Hexagonal V2InN from first principles

This crystal was built from Ti2InN (P63/mmc) by replacing Ti by V.

How was it computed?
We optimised the atoms and lattice with plane-wave r2SCAN in our DFT code, keeping the symmetry. For comparison we relaxed it with PBEsol (our DFT code).

Computing times, on virtual CPUs of a shared AMD EPYC server
Method | k-points | One run
r2SCAN (our DFT code) | 14×14×3 | 26 s on 1 CPU
PBEsol (our DFT code) | 14×14×3 | 20 s on 1 CPU
r2SCAN+rVV10 (our DFT code) | 14×14×3 | 52 s on 1 CPU
OFR2 (VASP) | 14×14×3 | not given
HSE06 (our DFT code) | 11×11×3 | 28 s on 6 CPUs
PBEsol+DMFT (w2dynamics) | 18×18×4 | not given
One run is the wall time to compute the 8-atom cell from scratch, at fixed geometry with those k-points, plus any analysis of its bands, orbitals and charges, which differs between methods. DMFT's k-points and times are for primitive cells, which can have fewer atoms, and one run covers its bands and all the iterations of its loop.

The resistivity is only the part that phonons cause in a perfect, ordered crystal, by the Boltzmann equation with harmonic phonons and no thermal expansion. In tests, half of 74 compounds measured 1.1 to 2 times r2SCAN's value, or 1.2 to 2.1 times PBEsol's, in part from their defects. A quarter measured more, carbides often several times as much, and a few about a third less than was computed. With a mean free path under about 3 nm a real metal's resistivity begins to saturate. That is left out, and may be why PBEsol puts titanium's and vanadium's about 25% high. Vanadium's is 60% high in r2SCAN, which makes its coupling too strong. The mean over directions is the inverse of the mean conductivity, and is near a polycrystal's value.

Where are the atoms?
data_V2InN
_symmetry_space_group_name_H-M 'P63/mmc'
_symmetry_Int_Tables_number 194
_cell_length_a 3.012
_cell_length_b 3.012
_cell_length_c 13.281
_cell_angle_alpha 90
_cell_angle_beta 90
_cell_angle_gamma 120
loop_
_atom_site_label
_atom_site_fract_x
_atom_site_fract_y
_atom_site_fract_z
N1 0 0 0
V1 0.6667 0.3333 0.0752
In1 0.3333 0.6667 0.25

What is known of its stability?
At 0 K, r2SCAN finds no imaginary vibration in a supercell of 400 atoms.

What does the calculation predict?
Formation energy (eV/atom): r2SCAN gives −0.698, PBEsol gives −0.731
Volume per atom (Å³): r2SCAN gives 13.04, PBEsol gives 12.79
Resistivity from phonons at 300 K (mean over directions), in μΩ cm: r2SCAN gives 50.7, PBEsol gives 33.2
Bulk modulus (GPa): PBEsol gives 172

It has no band gap in r2SCAN, and the states at the Fermi level are mainly V d. It has none in HSE06 either. The machine-learned potential MACE-MPA-0 disagrees on the bulk modulus, giving 111 GPa. Dynamical mean-field theory (PBEsol+DMFT in w2dynamics; U = 5.8 eV and J = 0.64 eV on V d; a static U of 6 eV on N p) describes the paramagnet at 600 K. Such results depend on U and J, and some true Mott insulators stay metals. The paramagnet is a Fermi liquid. It has a mass enhancement of 1.4 and no large unscreened d moment.